Relaxed structures: GdPd2Si2

In GdPd2Si2, a fraction x of the Si atoms was replaced by Ge. Every composition used one cell of 10 atoms with 4 of these sites, and the atoms and the lattice relaxed.

GdPd2Si2 (Fmmm), spin-polarized, relaxed in PBEsol:
{"group": "Fmmm", "cell": {"a": 5.813, "b": 5.824, "c": 9.921}, "sites": [["Gd", "4a", 0, 0, 0], ["Pd", "8f", 0.25, 0.25, 0.25], ["Si", "8i", 0, 0, 0.3827]]}

GdPd2Si2 (Fmmm), spin-polarized, relaxed in r2SCAN:
{"group": "Fmmm", "cell": {"a": 5.874, "b": 5.888, "c": 9.929}, "sites": [["Gd", "4a", 0, 0, 0], ["Pd", "8f", 0.25, 0.25, 0.25], ["Si", "8i", 0, 0, 0.3822]]}

GdPd2Si2 (Fmmm), spin-polarized, relaxed in HSE06:
{"group": "Fmmm", "cell": {"a": 5.897, "b": 5.907, "c": 9.856}, "sites": [["Gd", "4a", 0, 0, 0], ["Pd", "8f", 0.25, 0.25, 0.25], ["Si", "8i", 0, 0, 0.3813]]}

GdPd2Si2 (Fmmm), spin-polarized, relaxed in HISS:
{"group": "Fmmm", "cell": {"a": 5.892, "b": 5.9, "c": 9.817}, "sites": [["Gd", "4a", 0, 0, 0], ["Pd", "8f", 0.25, 0.25, 0.25], ["Si", "8i", 0, 0, 0.3815]]}

Gd2Pd4Si3Ge (Amm2), spin-polarized, relaxed in HSE06:
{"group": "Amm2", "cell": {"a": 5.947, "b": 5.938, "c": 9.897}, "sites": [["Gd", "2a", 0, 0, 0.0014], ["Gd", "2b", 0.5, 0, 0.4986], ["Ge", "2a", 0, 0, 0.6135], ["Pd", "8f", 0.2548, 0.2485, 0.2524], ["Si", "2a", 0, 0, 0.3723], ["Si", "2b", 0.5, 0, 0.1209], ["Si", "2b", 0.5, 0, 0.8838]]}

Gd2Pd4Si3Ge (Amm2), spin-polarized, relaxed in HISS:
{"group": "Amm2", "cell": {"a": 5.939, "b": 5.931, "c": 9.857}, "sites": [["Gd", "2a", 0, 0, 0.0017], ["Gd", "2b", 0.5, 0, 0.4984], ["Ge", "2a", 0, 0, 0.6129], ["Pd", "8f", 0.2546, 0.2486, 0.2523], ["Si", "2a", 0, 0, 0.3724], ["Si", "2b", 0.5, 0, 0.121], ["Si", "2b", 0.5, 0, 0.8843]]}

GdPd2SiGe (Cmcm), spin-polarized, relaxed in r2SCAN:
{"group": "Cmcm", "cell": {"a": 5.96, "b": 10.02, "c": 5.953}, "sites": [["Gd", "4c", 0, 0.2469, 0.75], ["Ge", "4c", 0, 0.3603, 0.25], ["Pd", "8e", 0.2467, 0, 0], ["Si", "4c", 0, 0.122, 0.25]]}

GdPd2SiGe (Cmcm), spin-polarized, relaxed in HSE06:
{"group": "Cmcm", "cell": {"a": 5.99, "b": 9.942, "c": 5.974}, "sites": [["Gd", "4c", 0, 0.2467, 0.75], ["Ge", "4c", 0, 0.3611, 0.25], ["Pd", "8e", 0.2466, 0, 0], ["Si", "4c", 0, 0.1203, 0.25]]}

GdPd2SiGe (Cmcm), spin-polarized, relaxed in HISS:
{"group": "Cmcm", "cell": {"a": 5.981, "b": 9.901, "c": 5.966}, "sites": [["Gd", "4c", 0, 0.2462, 0.75], ["Ge", "4c", 0, 0.3602, 0.25], ["Pd", "8e", 0.2468, 0, 0], ["Si", "4c", 0, 0.1201, 0.25]]}

Gd2Pd4SiGe3 (Amm2), spin-polarized, relaxed in HSE06:
{"group": "Amm2", "cell": {"a": 6.019, "b": 6.02, "c": 9.994}, "sites": [["Gd", "2a", 0, 0, 0.0017], ["Gd", "2b", 0.5, 0, 0.4976], ["Ge", "2a", 0, 0, 0.6129], ["Ge", "2b", 0.5, 0, 0.1244], ["Ge", "2b", 0.5, 0, 0.8803], ["Pd", "8f", 0.2441, 0.2483, 0.2526], ["Si", "2a", 0, 0, 0.3728]]}

Gd2Pd4SiGe3 (Amm2), spin-polarized, relaxed in HISS:
{"group": "Amm2", "cell": {"a": 6.009, "b": 6.011, "c": 9.95}, "sites": [["Gd", "2a", 0, 0, 0.002], ["Gd", "2b", 0.5, 0, 0.4974], ["Ge", "2a", 0, 0, 0.6123], ["Ge", "2b", 0.5, 0, 0.1243], ["Ge", "2b", 0.5, 0, 0.881], ["Pd", "8f", 0.2442, 0.2484, 0.2525], ["Si", "2a", 0, 0, 0.3728]]}

GdPd2Ge2 (Fmmm), spin-polarized, relaxed in PBEsol:
{"group": "Fmmm", "cell": {"a": 5.962, "b": 5.973, "c": 10.108}, "sites": [["Gd", "4a", 0, 0, 0], ["Ge", "8i", 0, 0, 0.38], ["Pd", "8f", 0.25, 0.25, 0.25]]}
